Relaxed structures: MgZnO2

In MgZnO2, one Zn atom in 6 (site 2 of 2) was replaced by Ga, In or Au. All runs used one cell of 24 atoms, in which the atoms and the lattice relaxed.

Ga substituting for Zn (site 2 of 2) in MgZnO2 (C2/m), 1 in 6, relaxed in r2SCAN:
24
Lattice="3.0196 1.7331 4.925 3.0211 -1.7322 -4.9263 -1.5089 7.8366 -0.0022" pbc="T T T"
O 2.985 2.602 -3.729
O 1.512 5.224 -3.678
Ga 1.51 1.764 -2.475
Mg 1.519 6.959 -2.464
Zn 3.035 4.352 -2.449
O 2.96 0.923 -1.303
O 1.51 3.431 -1.202
O 4.532 3.474 -1.179
O 0.004 6.102 -1.232
O 3.019 6.104 -1.234
Mg -0.001 2.583 0.001
Mg 3.022 2.584 0
Mg 1.51 5.252 -0.005
Mg 4.533 5.255 -0.017
Zn -0.001 7.824 0.02
Zn 3.024 7.814 0.012
O 1.511 1.731 1.236
O 3.06 4.337 1.198
O 1.51 6.95 1.243
O 4.53 1.792 1.265
Zn 1.51 3.494 2.461
Zn 3.008 6.091 2.478
Mg 1.503 8.696 2.46
O 3.081 2.655 3.622

Ga substituting for Zn (site 2 of 2) in MgZnO2 (C2/m), 1 in 6, relaxed in PBEsol:
24
Lattice="3.0222 1.7335 4.9257 3.0235 -1.7328 -4.9268 -1.5105 7.8431 -0.0037" pbc="T T T"
O 2.987 2.603 -3.727
O 1.513 5.23 -3.678
Ga 1.512 1.769 -2.478
Mg 1.52 6.965 -2.465
Zn 3.038 4.355 -2.448
O 2.964 0.922 -1.303
O 1.511 3.435 -1.207
O 4.535 3.477 -1.185
O 0.004 6.108 -1.232
O 3.021 6.111 -1.234
Mg -0.001 2.58 -0.001
Mg 3.025 2.581 -0.002
Mg 1.511 5.261 -0.005
Mg 4.537 5.264 -0.017
Zn -0.002 7.831 0.019
Zn 3.027 7.82 0.011
O 1.512 1.732 1.234
O 3.062 4.339 1.201
O 1.511 6.957 1.243
O 4.533 1.79 1.262
Zn 1.511 3.498 2.459
Zn 3.009 6.095 2.479
Mg 1.504 8.703 2.459
O 3.081 2.654 3.623

In substituting for Zn (site 2 of 2) in MgZnO2 (C2/m), 1 in 6, relaxed in r2SCAN:
24
Lattice="3.0452 1.7539 4.9872 3.0458 -1.7532 -4.9878 -1.5219 7.9096 0.0053" pbc="T T T"
O 1.528 5.25 -3.711
In 1.524 1.798 -2.498
Zn 3.074 4.409 -2.478
Mg 1.543 6.996 -2.488
O -0.003 6.169 -1.26
O 3.05 6.152 -1.26
O 3.074 0.862 -1.227
O 1.522 3.537 -1.15
O 4.57 3.502 -1.197
Mg 0 2.613 0.007
Mg 3.046 2.613 0.006
Mg 1.523 5.314 -0.01
Mg 4.57 5.321 -0.037
Zn -0.003 7.883 0.043
Zn 3.049 7.883 0.014
O 4.568 1.723 1.238
O 0.019 4.423 1.152
O 3.029 4.425 1.155
O 1.522 1.751 1.255
O 1.519 7.022 1.267
Zn 1.523 3.537 2.486
Zn 3.02 6.177 2.506
Mg 1.503 8.765 2.495
O 3.017 2.617 3.76

In substituting for Zn (site 2 of 2) in MgZnO2 (C2/m), 1 in 6, relaxed in PBEsol:
24
Lattice="3.0472 1.7539 4.9857 3.048 -1.7531 -4.9866 -1.5227 7.9132 0.0039" pbc="T T T"
O 1.529 5.253 -3.71
In 1.525 1.8 -2.499
Zn 3.077 4.41 -2.475
Mg 1.544 7.001 -2.489
O -0.002 6.176 -1.258
O 3.052 6.156 -1.259
O 3.08 0.864 -1.231
O 1.523 3.539 -1.154
O 4.573 3.503 -1.202
Mg 0 2.609 0.005
Mg 3.049 2.609 0.005
Mg 1.524 5.323 -0.011
Mg 4.574 5.328 -0.037
Zn -0.003 7.887 0.042
Zn 3.052 7.883 0.015
O 4.572 1.724 1.235
O 0.02 4.421 1.155
O 3.029 4.423 1.157
O 1.523 1.752 1.252
O 1.52 7.027 1.265
Zn 1.524 3.542 2.481
Zn 3.022 6.179 2.508
Mg 1.504 8.769 2.493
O 3.016 2.618 3.756

Au substituting for Zn (site 2 of 2) in MgZnO2 (C2/m), 1 in 6, spin-polarized, relaxed in r2SCAN:
24
Lattice="2.9848 1.7098 4.8943 3.1192 -1.6363 -5.0022 -1.43 7.8241 -0.0722" pbc="T T T"
O 1.683 5.267 -3.787
Zn 3.201 4.395 -2.642
Mg 1.652 7.005 -2.593
Au 1.579 1.816 -2.534
O 0.093 6.137 -1.361
O 3.151 6.103 -1.414
O 4.638 3.51 -1.337
O 3.061 0.865 -1.221
O 1.572 3.544 -1.237
Mg 1.627 5.315 -0.156
Mg 4.692 5.298 -0.172
Mg 3.082 2.637 -0.081
Zn 0.048 7.843 -0.086
Zn 3.118 7.812 -0.104
Mg 0.034 2.606 -0.023
O 0.241 4.466 0.998
O 3.106 4.462 0.998
O 4.553 1.744 1.148
O 1.621 7.019 1.111
O 1.51 1.778 1.23
Zn 3.095 6.116 2.338
Zn 1.516 3.496 2.405
Mg 2.981 0.885 2.456
O 2.805 2.48 3.832

Au substituting for Zn (site 2 of 2) in MgZnO2 (C2/m), 1 in 6, spin-polarized, relaxed in PBEsol:
24
Lattice="2.9863 1.7023 4.8877 3.1242 -1.6267 -4.9983 -1.4292 7.8233 -0.0848" pbc="T T T"
O 1.681 5.276 -3.794
Zn 3.202 4.394 -2.648
Mg 1.657 7.014 -2.604
Au 1.587 1.819 -2.536
O 4.65 3.512 -1.353
O 0.095 6.137 -1.374
O 3.156 6.106 -1.425
O 3.063 0.867 -1.206
O 1.585 3.537 -1.249
Mg 1.628 5.327 -0.169
Mg 4.698 5.3 -0.182
Mg 3.087 2.634 -0.088
Zn 0.051 7.845 -0.099
Zn 3.126 7.809 -0.117
Mg 0.036 2.603 -0.028
O 0.242 4.466 0.987
O 3.109 4.452 0.984
O 4.551 1.752 1.142
O 1.619 7.017 1.101
O 1.506 1.779 1.233
Zn 3.094 6.107 2.326
Zn 1.529 3.499 2.388
Mg 2.984 0.884 2.452
O 2.811 2.473 3.829
